Computed properties of K2P4S7 (C2/c)

K2P4S7 was built from K2Sb4S7 (C2/c) by replacing Sb by P.

VASP relaxed the cell in r2SCAN, with PBE PAW potentials (P, S, K_sv), a 450 eV cutoff, Gaussian smearing of 0.02 eV. That geometry also served for the hybrid HSE06@PBE (GPAW). A copy was also relaxed with PBEsol (VASP) and the machine-learned potential PET-OMAD-S.

Computing times, on virtual CPUs of a shared Intel Xeon server
Method | k-points | One run
r2SCAN (VASP) | 4×4×1 | not given
PBEsol (VASP) | 4×4×1 | not given
MS2 (VASP) | 4×4×1 | not given
HSE06@PBE (GPAW) | 2×2×1 | 2 min on 6 CPUs
PET-OMAD-S | n/a | under 1 s on 1 CPU
One run is the wall time to compute the 26-atom cell from scratch, at fixed geometry with those k-points, plus any analysis of its bands, orbitals and charges, which differs between methods.

The formation energy's elemental references include orthorhombic P and the S8 molecule.

data_K2P4S7
_symmetry_space_group_name_H-M 'C2/c'
_symmetry_Int_Tables_number 15
_cell_length_a 9.901
_cell_length_b 7.676
_cell_length_c 17.543
_cell_angle_alpha 90
_cell_angle_beta 90.05
_cell_angle_gamma 90
loop_
_atom_site_label
_atom_site_fract_x
_atom_site_fract_y
_atom_site_fract_z
S1 0.0902 0.3784 0.3453
S2 0.236 0.2566 0.1399
S3 0 0.0367 0.25
S4 0.0068 0.6899 0.0288
K1 0.3327 0.1336 0.3049
P1 0.3649 0.0166 0.5416
P2 0.046 0.1568 0.1384

K has 8 S at 3.13 to 3.64 Å; P has 3 S at 2.03 to 2.22 Å.

Band gap (eV): r2SCAN gives 1.74, HSE06@PBE gives 2.38, PBEsol gives 1.59
Formation energy (eV/atom): r2SCAN gives −0.522, PBEsol gives −0.464, PET-OMAD-S gives −0.468
Volume per atom (Å³): r2SCAN gives 25.64, PBEsol gives 24.00, PET-OMAD-S gives 24.00
Bulk modulus (GPa): PET-OMAD-S gives 13
Harmonic-mean electron mass (m_e): r2SCAN gives 0.928, PBEsol gives 0.817

In r2SCAN the gap is indirect; the valence edge is mainly S p and P p; the conduction edge is mainly S p and P p.

At 0 K, PET-OMAD-S finds no imaginary vibration at the zone centre.